Relaxed structures: In2O3

In In2O3, a fraction x of the In atoms was replaced by Y. Every composition used one cell of 10 atoms with 4 of these sites, and the atoms and the lattice relaxed.

In2O3 (R-3c), relaxed in HSEsol (our DFT code):
{"group": "R-3c", "cell": {"a": 5.452, "c": 14.422}, "sites": [["In", "12c", 0, 0, 0.143], ["O", "18e", 0, 0.2966, 0.75]]}

YIn3O6 (R3), relaxed in HSE06 (our DFT code):
{"group": "R3", "cell": {"a": 5.556, "c": 14.735}, "sites": [["In", "3a", 0, 0, 0.1451], ["In", "3a", 0, 0, 0.643], ["In", "3a", 0, 0, 0.8554], ["O", "9b", 0.0027, 0.3026, 0.2484], ["O", "9b", 0.0159, 0.7163, 0.7503], ["Y", "3a", 0, 0, 0.3604]]}

YIn3O6 (R3), relaxed in HSEsol (our DFT code):
{"group": "R3", "cell": {"a": 5.517, "c": 14.588}, "sites": [["In", "3a", 0, 0, 0.145], ["In", "3a", 0, 0, 0.6429], ["In", "3a", 0, 0, 0.8557], ["O", "9b", 0.0029, 0.3023, 0.2483], ["O", "9b", 0.0168, 0.7176, 0.7502], ["Y", "3a", 0, 0, 0.3608]]}

YInO3 (R3c), relaxed in HSE06 (our DFT code):
{"group": "R3c", "cell": {"a": 5.63, "c": 14.791}, "sites": [["In", "6a", 0, 0, 0.3557], ["O", "18b", 0.0488, 0.3627, 0.4181], ["Y", "6a", 0, 0, 0.1401]]}

YInO3 (R3c), relaxed in r2SCAN (our DFT code):
{"group": "R3c", "cell": {"a": 5.646, "c": 14.778}, "sites": [["In", "6a", 0, 0, 0.3557], ["O", "18b", 0.0498, 0.3629, 0.4184], ["Y", "6a", 0, 0, 0.1392]]}

YInO3 (R3c), relaxed in HSEsol (our DFT code):
{"group": "R3c", "cell": {"a": 5.592, "c": 14.63}, "sites": [["In", "6a", 0, 0, 0.1443], ["O", "18b", 0.0206, 0.3037, 0.2484], ["Y", "6a", 0, 0, 0.3606]]}

YInO3 (R3c), relaxed in LDA (CP2K):
{"group": "R3c", "cell": {"a": 5.598, "c": 14.579}, "sites": [["In", "6a", 0, 0, 0.3571], ["O", "18b", 0.0486, 0.3665, 0.4179], ["Y", "6a", 0, 0, 0.1392]]}

Y3InO6 (R3), relaxed in PBEsol (our DFT code):
{"group": "R3", "cell": {"a": 5.689, "c": 14.89}, "sites": [["In", "3a", 0, 0, 0.6447], ["O", "9b", 0.0044, 0.7119, 0.7491], ["O", "9b", 0.0138, 0.3033, 0.2495], ["Y", "3a", 0, 0, 0.1411], ["Y", "3a", 0, 0, 0.3587], ["Y", "3a", 0, 0, 0.8597]]}

Y3InO6 (R3), relaxed in r2SCAN (our DFT code):
{"group": "R3", "cell": {"a": 5.712, "c": 14.975}, "sites": [["In", "3a", 0, 0, 0.6452], ["O", "9b", 0.0052, 0.7126, 0.7486], ["O", "9b", 0.0155, 0.3056, 0.2497], ["Y", "3a", 0, 0, 0.1414], ["Y", "3a", 0, 0, 0.3586], ["Y", "3a", 0, 0, 0.8598]]}

Y3InO6 (R3), relaxed in HSEsol (our DFT code):
{"group": "R3", "cell": {"a": 5.659, "c": 14.821}, "sites": [["In", "3a", 0, 0, 0.6452], ["O", "9b", 0.0053, 0.7131, 0.7487], ["O", "9b", 0.0159, 0.3054, 0.2497], ["Y", "3a", 0, 0, 0.1415], ["Y", "3a", 0, 0, 0.3586], ["Y", "3a", 0, 0, 0.8597]]}

Y2O3 (R-3c), relaxed in HSE06 (our DFT code):
{"group": "R-3c", "cell": {"a": 5.767, "c": 15.077}, "sites": [["O", "18e", 0, 0.2929, 0.75], ["Y", "12c", 0, 0, 0.1421]]}
